Relaxed structures: MgFePd6

Biaxial strain was applied to MgFePd6 in the (001) plane. Positive strain is tensile. The atoms and the rest of the lattice relaxed, so that the only stress is the imposed one.

MgFePd6 (P4/mmm), -2% biaxial strain in the (001) plane, spin-polarized, relaxed in PBEsol (VASP):
{"group": "P4/mmm", "cell": {"a": 3.788, "c": 7.918}, "sites": [["Fe", "1b", 0, 0, 0.5], ["Mg", "1a", 0, 0, 0], ["Pd", "1c", 0.5, 0.5, 0], ["Pd", "1d", 0.5, 0.5, 0.5], ["Pd", "4i", 0, 0.5, 0.2582]]}

MgFePd6 (P4/mmm), -1% biaxial strain in the (001) plane, spin-polarized, relaxed in PBEsol (VASP):
{"group": "P4/mmm", "cell": {"a": 3.827, "c": 7.815}, "sites": [["Fe", "1b", 0, 0, 0.5], ["Mg", "1a", 0, 0, 0], ["Pd", "1c", 0.5, 0.5, 0], ["Pd", "1d", 0.5, 0.5, 0.5], ["Pd", "4i", 0, 0.5, 0.2584]]}

MgFePd6 (P4/mmm), +1% biaxial strain in the (001) plane, spin-polarized, relaxed in PBEsol (VASP):
{"group": "P4/mmm", "cell": {"a": 3.904, "c": 7.602}, "sites": [["Fe", "1b", 0, 0, 0.5], ["Mg", "1a", 0, 0, 0], ["Pd", "1c", 0.5, 0.5, 0], ["Pd", "1d", 0.5, 0.5, 0.5], ["Pd", "4i", 0, 0.5, 0.2587]]}

MgFePd6 (P4/mmm), +2% biaxial strain in the (001) plane, spin-polarized, relaxed in PBEsol (VASP):
{"group": "P4/mmm", "cell": {"a": 3.943, "c": 7.491}, "sites": [["Fe", "1b", 0, 0, 0.5], ["Mg", "1a", 0, 0, 0], ["Pd", "1c", 0.5, 0.5, 0], ["Pd", "1d", 0.5, 0.5, 0.5], ["Pd", "4i", 0, 0.5, 0.2588]]}

MgFePd6 (P4/mmm), +2% biaxial strain in the (001) plane, other dimensions held, spin-polarized, relaxed in PBEsol (VASP):
{"group": "P4/mmm", "cell": {"a": 3.943, "c": 7.709}, "sites": [["Fe", "1b", 0, 0, 0.5], ["Mg", "1a", 0, 0, 0], ["Pd", "1c", 0.5, 0.5, 0], ["Pd", "1d", 0.5, 0.5, 0.5], ["Pd", "4i", 0, 0.5, 0.2599]]}
